Tetragonal CoPt4 from first principles

The starting structure is a calculated one from the Alexandria database (agm005544256).

How was it computed?
We optimised the atoms and lattice with plane-wave PBEsol in VASP, keeping the symmetry. We then ran r2SCAN+SOC (VASP) on the result. For comparison we relaxed it with the machine-learned potential MACE-MPA-0.

Computing times, on virtual CPUs of a shared Intel Xeon server
Method | k-points | One run
PBEsol (VASP) | 13×13×13 | not given
r2SCAN+SOC (VASP) | 13×13×13 | not given
r2SCAN-L (VASP) | 13×13×13 | not given
MACE-MPA-0 | n/a | under 1 s on 1 CPU
PBEsol+DMFT (w2dynamics) | 14×14×14 | 11 min on 8 CPUs
One run is the wall time to compute the 5-atom cell from scratch, at fixed geometry with those k-points, plus any analysis of its bands, orbitals and charges, which differs between methods. DMFT's k-points and times are for primitive cells, which can have fewer atoms, and one run covers its bands and all the iterations of its loop.

The anisotropy is the energy with the spins across an axis, as a mean over such directions, less that with them along it. Here that axis is the crystal's main axis of symmetry. It is the spin-orbit part alone, with no dipolar or shape energy, for a perfectly ordered crystal at 0 K, from the magnetic force theorem on a finer k-mesh than the one listed (in the first method, 23×23×23). In tests on 17 metals, PBEsol gave the measured sign for 16, but came within a factor of two for only 10. Bulk CoPt4 was computed with parallel spins. At its relaxed geometry under PBEsol, the lower of two antiparallel starts ends within 15 meV per magnetic atom, so the true order is left open.

What does the calculation predict?
Formation energy (eV/atom): PBEsol gives −0.045, MACE-MPA-0 gives −0.065
Spin moment per atom (μB): PBEsol gives 0.55, r2SCAN+SOC gives 0.60
Volume per atom (Å³): PBEsol gives 14.19, MACE-MPA-0 gives 14.88
Magnetocrystalline anisotropy (positive for an easy axis), in meV/atom: PBEsol gives 0.309

It has no band gap in PBEsol, and the states at the Fermi level are mainly Pt d and Co d. Dynamical mean-field theory (PBEsol+DMFT in w2dynamics; U = 7.3 eV and J = 0.88 eV on Co d) describes the paramagnet at 600 K. Such results depend on U and J. The paramagnet is a metal whose quasiparticles are damped, so its mass enhancement is rough. It has a mass enhancement of 2.1 and unscreened d moments of up to 1.3 μB.

What is known of its stability?
At 0 K, PBEsol finds no imaginary vibration at the zone centre.

Where are the atoms?
The crystal is tetragonal (I4/mmm). Its primitive cell in extended XYZ format, in Å:
5
Lattice="0 -2.7207 0 -2.7207 0 0 1.3604 -1.3604 -9.5834" pbc="T T T"
Co 0 0 0
Pt -1.36 -1.36 -5.799
Pt 0 -2.721 -3.784
Pt -1.36 -1.36 -1.748
Pt 0 -2.721 -7.835